Relaxed structures: ZrSnSe4

Films of ZrSnSe4 with (110) faces were cut to different thicknesses. Each has the bulk's composition, and bare surfaces. Indices refer to the conventional cell of the ordered crystal (Imma). On the cubic axes of the simpler crystal in which Zr and Sn aren't told apart, (110) is of the type {100}. The in-plane lattice was held at the bulk's, and all atoms relaxed.

The (110) surface of ZrSnSe4 (Imma), 5.4 Å film, relaxed in PBE (VASP):
12
Lattice="7.8176 0 0 -0.2209 7.8145 0 0 0 15.7706" pbc="T T F"
Se 6.244 2.335 5.977
Se 1.614 5.998 6.348
Se 5.678 6.419 6.373
Se 2.167 1.796 6.675
Sn 0.402 3.653 6.821
Zr 7.776 0.345 6.879
Sn 2.287 5.591 8.949
Zr 5.58 6.128 8.892
Se 4.193 3.88 9.096
Se 7.489 0.24 9.398
Se -0.023 4.314 9.423
Se 3.549 7.603 9.794

The (110) surface of ZrSnSe4 (Imma), 8.2 Å film, relaxed in PBE (VASP):
18
Lattice="7.8176 0 0 -0.2209 7.8145 0 0 0 18.4946" pbc="T T F"
Se 6.338 2.256 6.056
Se 2.223 1.617 6.35
Se 1.715 5.983 6.4
Se 5.78 6.211 6.611
Zr -0.004 0.192 6.814
Sn 0.592 3.573 6.778
Se 3.97 4.033 9.089
Se 4.045 0.141 9.177
Sn 1.926 6.002 9.247
Zr 5.835 6.002 9.247
Se 0.028 4.049 9.318
Se 0.104 0.157 9.406
Sn 3.482 0.617 11.717
Zr 4.077 3.998 11.681
Se 5.89 5.793 11.884
Se 1.851 2.573 12.144
Se 2.138 6.022 12.094
Se 5.553 1.935 12.439

The (110) surface of ZrSnSe4 (Imma), 10.9 Å film, relaxed in PBE (VASP):
24
Lattice="7.8176 0 0 -0.2209 7.8145 0 0 0 21.2186" pbc="T T F"
Se 6.333 2.303 6.023
Se 2.222 1.661 6.45
Se 1.674 5.986 6.403
Se 5.706 6.264 6.526
Zr 7.8 0.228 6.782
Sn 0.554 3.588 6.861
Zr 5.666 5.992 9.098
Sn 1.899 6.13 9.238
Se 0.007 0.186 9.335
Se 4.046 0.229 9.256
Se 3.848 4.107 9.316
Se -0.041 4.178 9.373
Se 5.861 2.207 11.846
Se 2.034 2.271 11.883
Se 5.82 6.136 11.902
Sn 3.963 0.212 11.98
Se 1.885 6.047 11.962
Zr 3.987 4.265 12.12
Sn 6.467 1.629 14.358
Zr 1.992 2.295 14.437
Se 3.716 4.218 14.693
Se 0.622 0.015 14.769
Se 4.102 0.441 14.816
Se 7.694 3.703 15.195
